Relaxed structures: MgCuSn2H6

In MgCuSn2H6, every Cu atom was replaced by Fe, Ni or Zn. Each began in the structure of MgCuSn2H6, and the atoms and the lattice relaxed within its symmetry.

MgCuSn2H6 (Amm2), unstable to distortion according to a learned potential, relaxed in rev-vdW-DF2 (VASP):
{"group": "Amm2", "cell": {"a": 6.026, "b": 3.292, "c": 13.773}, "sites": [["Cu", "2b", 0.5, 0, 0.0586], ["H", "2a", 0, 0, 0.4226], ["H", "2b", 0.5, 0, 0.5565], ["H", "4c", 0.2181, 0, 0.7615], ["H", "4c", 0.434, 0, 0.1874], ["Mg", "2a", 0, 0, 0.9873], ["Sn", "2a", 0, 0, 0.6732], ["Sn", "2b", 0.5, 0, 0.404]]}

MgFeSn2H6 (Amm2), spin-polarized, unstable to distortion according to a learned potential, relaxed in rev-vdW-DF2 (VASP):
{"group": "Amm2", "cell": {"a": 5.228, "b": 3.237, "c": 13.414}, "sites": [["Fe", "2b", 0.5, 0, 0.0559], ["H", "2a", 0, 0, 0.4067], ["H", "2b", 0.5, 0, 0.5801], ["H", "4c", 0.2481, 0, 0.7777], ["H", "4c", 0.4172, 0, 0.1744], ["Mg", "2a", 0, 0, 0.9811], ["Sn", "2a", 0, 0, 0.6775], ["Sn", "2b", 0.5, 0, 0.3945]]}

MgZnSn2H6 (Amm2), held on the lattice of MgCuSn2H6, relaxed in rev-vdW-DF2 (VASP):
{"group": "Amm2", "cell": {"a": 6.026, "b": 3.291, "c": 13.779}, "sites": [["H", "2a", 0, 0, 0.4109], ["H", "2b", 0.5, 0, 0.5869], ["H", "4c", 0.2169, 0, 0.7561], ["H", "4c", 0.4362, 0, 0.2063], ["Mg", "2a", 0, 0, 0.9748], ["Sn", "2a", 0, 0, 0.6649], ["Sn", "2b", 0.5, 0, 0.3893], ["Zn", "2b", 0.5, 0, 0.0484]]}
